Relaxed structures: Tl5Br4I

Biaxial strain was applied to Tl5Br4I in the (001) plane. Positive strain is tensile. Indices refer to the conventional cell of the ordered crystal (C2/m). On the cubic axes of the simpler crystal in which Br and I aren't told apart, (001) is of the type {311}. The atoms and the rest of the lattice relaxed, so that the only stress is the imposed one.

Tl5Br4I (C2/m), relaxed in PBEsol (VASP):
{"group": "C2/m", "cell": {"a": 15.507, "b": 4.684, "c": 11.457, "beta": 119.45}, "sites": [["Br", "4i", 0.0931, 0.5, 0.8932], ["Br", "4i", 0.2041, 0, 0.2932], ["I", "2c", 0, 0, 0.5], ["Tl", "2a", 0, 0, 0], ["Tl", "4i", 0.1088, 0.5, 0.3958], ["Tl", "4i", 0.2032, 0, 0.8118]]}

Tl5Br4I (C2/m), -1.5% biaxial strain in the (001) plane, relaxed in r2SCAN (VASP):
{"group": "C2/m", "cell": {"a": 15.561, "b": 4.712, "c": 11.955, "beta": 119.94}, "sites": [["Br", "4i", 0.0921, 0.5, 0.8919], ["Br", "4i", 0.2035, 0, 0.292], ["I", "2c", 0, 0, 0.5], ["Tl", "2a", 0, 0, 0], ["Tl", "4i", 0.1099, 0.5, 0.396], ["Tl", "4i", 0.2036, 0, 0.8119]]}

Tl5Br4I (C2/m), -1.5% biaxial strain in the (001) plane, relaxed in PBEsol (VASP):
{"group": "C2/m", "cell": {"a": 15.276, "b": 4.614, "c": 11.723, "beta": 119.99}, "sites": [["Br", "4i", 0.0926, 0.5, 0.8923], ["Br", "4i", 0.2037, 0, 0.293], ["I", "2c", 0, 0, 0.5], ["Tl", "2a", 0, 0, 0], ["Tl", "4i", 0.1095, 0.5, 0.3965], ["Tl", "4i", 0.2035, 0, 0.8114]]}

Tl5Br4I (C2/m), +1.5% biaxial strain in the (001) plane, relaxed in r2SCAN (VASP):
{"group": "C2/m", "cell": {"a": 16.035, "b": 4.855, "c": 11.396, "beta": 118.9}, "sites": [["Br", "4i", 0.0931, 0.5, 0.8942], ["Br", "4i", 0.2047, 0, 0.2926], ["I", "2c", 0, 0, 0.5], ["Tl", "2a", 0, 0, 0], ["Tl", "4i", 0.1087, 0.5, 0.3945], ["Tl", "4i", 0.203, 0, 0.8128]]}

Tl5Br4I (C2/m), +1.5% biaxial strain in the (001) plane, relaxed in PBEsol (VASP):
{"group": "C2/m", "cell": {"a": 15.742, "b": 4.754, "c": 11.187, "beta": 118.96}, "sites": [["Br", "4i", 0.0935, 0.5, 0.8941], ["Br", "4i", 0.2044, 0, 0.2933], ["I", "2c", 0, 0, 0.5], ["Tl", "2a", 0, 0, 0], ["Tl", "4i", 0.1082, 0.5, 0.3951], ["Tl", "4i", 0.203, 0, 0.8121]]}

Tl5Br4I (C2/m), +3% biaxial strain in the (001) plane, relaxed in r2SCAN (VASP):
{"group": "C2/m", "cell": {"a": 16.278, "b": 4.927, "c": 11.105, "beta": 118.44}, "sites": [["Br", "4i", 0.0935, 0.5, 0.8956], ["Br", "4i", 0.2052, 0, 0.2927], ["I", "2c", 0, 0, 0.5], ["Tl", "2a", 0, 0, 0], ["Tl", "4i", 0.1083, 0.5, 0.3937], ["Tl", "4i", 0.2027, 0, 0.8136]]}

Tl5Br4I (C2/m), +3% biaxial strain in the (001) plane, relaxed in PBEsol (VASP):
{"group": "C2/m", "cell": {"a": 15.98, "b": 4.825, "c": 10.908, "beta": 118.5}, "sites": [["Br", "4i", 0.0939, 0.5, 0.8951], ["Br", "4i", 0.2047, 0, 0.2933], ["I", "2c", 0, 0, 0.5], ["Tl", "2a", 0, 0, 0], ["Tl", "4i", 0.1079, 0.5, 0.3946], ["Tl", "4i", 0.2029, 0, 0.8128]]}

Tl5Br4I (C2/m), +3% biaxial strain in the (001) plane, other dimensions held, relaxed in r2SCAN (VASP):
{"group": "C2/m", "cell": {"a": 16.27, "b": 4.927, "c": 11.764, "beta": 120.13}, "sites": [["Br", "4i", 0.0943, 0.5, 0.8953], ["Br", "4i", 0.2035, 0, 0.2937], ["I", "2c", 0, 0, 0.5], ["Tl", "2a", 0, 0, 0], ["Tl", "4i", 0.1072, 0.5, 0.3942], ["Tl", "4i", 0.204, 0, 0.811]]}

Tl5Br4I (C2/m), +3% biaxial strain in the (001) plane, other dimensions held, relaxed in PBEsol (VASP):
{"group": "C2/m", "cell": {"a": 15.972, "b": 4.825, "c": 11.541, "beta": 120.18}, "sites": [["Br", "4i", 0.0946, 0.5, 0.8952], ["Br", "4i", 0.2035, 0, 0.2943], ["I", "2c", 0, 0, 0.5], ["Tl", "2a", 0, 0, 0], ["Tl", "4i", 0.1071, 0.5, 0.3949], ["Tl", "4i", 0.2037, 0, 0.8106]]}
